Crystal record: Hf2NbTe6 (P-31m)

This crystal was modelled from HfTe2 (P-3m1) by replacing 33.3% of the Hf by Nb in an ordered pattern.

We optimised the atoms and lattice with plane-wave r2SCAN+D3(BJ) in VASP, keeping the symmetry. We then ran the hybrid HSE06+D3(BJ) (VASP) and the hybrid HSE12s (VASP) on the result. For comparison we relaxed it with rev-vdW-DF2 (VASP).

Computing times, on virtual CPUs of a shared Intel Xeon server
Method | k-points | One run
r2SCAN+D3(BJ) (VASP) | 5×6×6 | not given
r2SCAN+D3(BJ) (GPAW) | 5×6×6 | 8.5 min on 8 CPUs
rev-vdW-DF2 (VASP) | 5×6×6 | not given
r2SCAN (VASP) | 5×6×6 | not given
HSE06+D3(BJ) (VASP) | 6×6×6 | not given
HSE12s (VASP) | 6×6×6 | not given
PBEsol+DMFT (w2dynamics) | 6×6×6 | not given
One run is the wall time to compute the 9-atom cell from scratch, at fixed geometry with those k-points, plus any analysis of its bands, orbitals and charges, which differs between methods. HSE06+D3(BJ) (VASP) takes its exact exchange from every second k-point along each axis. DMFT's k-points and times are for primitive cells, which can have fewer atoms, and one run covers its bands and all the iterations of its loop.

HSE06+D3(BJ) tends to make a metal's bands too wide and its moments too large, so a GGA is often nearer to measurement. HSE12s tends to make a metal's bands too wide and its moments too large, so a GGA is often nearer to measurement. HSE12s is a refit of the screened hybrid HSE06, with more exact exchange of half the range. The density of states is a broadened average over interpolated bands, and can be 20% or more from the value at the Fermi level itself.

Property | Method and value
Formation energy (eV/atom) | r2SCAN+D3(BJ) gives −0.790, rev-vdW-DF2 gives −0.662
Volume per atom (Å³) | r2SCAN+D3(BJ) gives 29.05, rev-vdW-DF2 gives 28.32
Bulk modulus (GPa) | rev-vdW-DF2 gives 32
Density of states within 0.4 eV of E_F (states/eV per atom) | r2SCAN+D3(BJ) gives 0.51, HSE06+D3(BJ) gives 0.38, rev-vdW-DF2 gives 0.54, HSE12s gives 0.37
Shear modulus (GPa) | rev-vdW-DF2 gives 24

It has no band gap in r2SCAN+D3(BJ), and the states at the Fermi level are mainly Nb d and Hf d. It has none in HSE06+D3(BJ) or HSE12s either. Dynamical mean-field theory (PBEsol+DMFT in w2dynamics; U = 3 eV and J = 0.48 eV on Nb d; a static U of 2 eV on Te p) describes the paramagnet at 600 K. Such results depend on U and J, and some true Mott insulators stay metals. The paramagnet is a Fermi liquid. It has a mass enhancement of 1.2 and no large unscreened d moment.

At 0 K, rev-vdW-DF2 finds no imaginary vibration at the zone centre. Its r2SCAN+D3(BJ) energy of mixing from HfTe2 and NbTe2 in the P-3m1 structure is +37 meV/atom.

The crystal is trigonal (P-31m). Its primitive cell in POSCAR format:
Hf2NbTe6
1.0
0 0 6.7618
0 6.6819 0
-5.7867 -3.3409 0
Te Nb Hf
6 1 2
Direct
0.2625 0.3293 0
0.2625 0.6707 0.6707
0.2625 0 0.3293
0.7375 0 0.6707
0.7375 0.3293 0.3293
0.7375 0.6707 0
0 0 0
0 0.3333 0.6667
0 0.6667 0.3333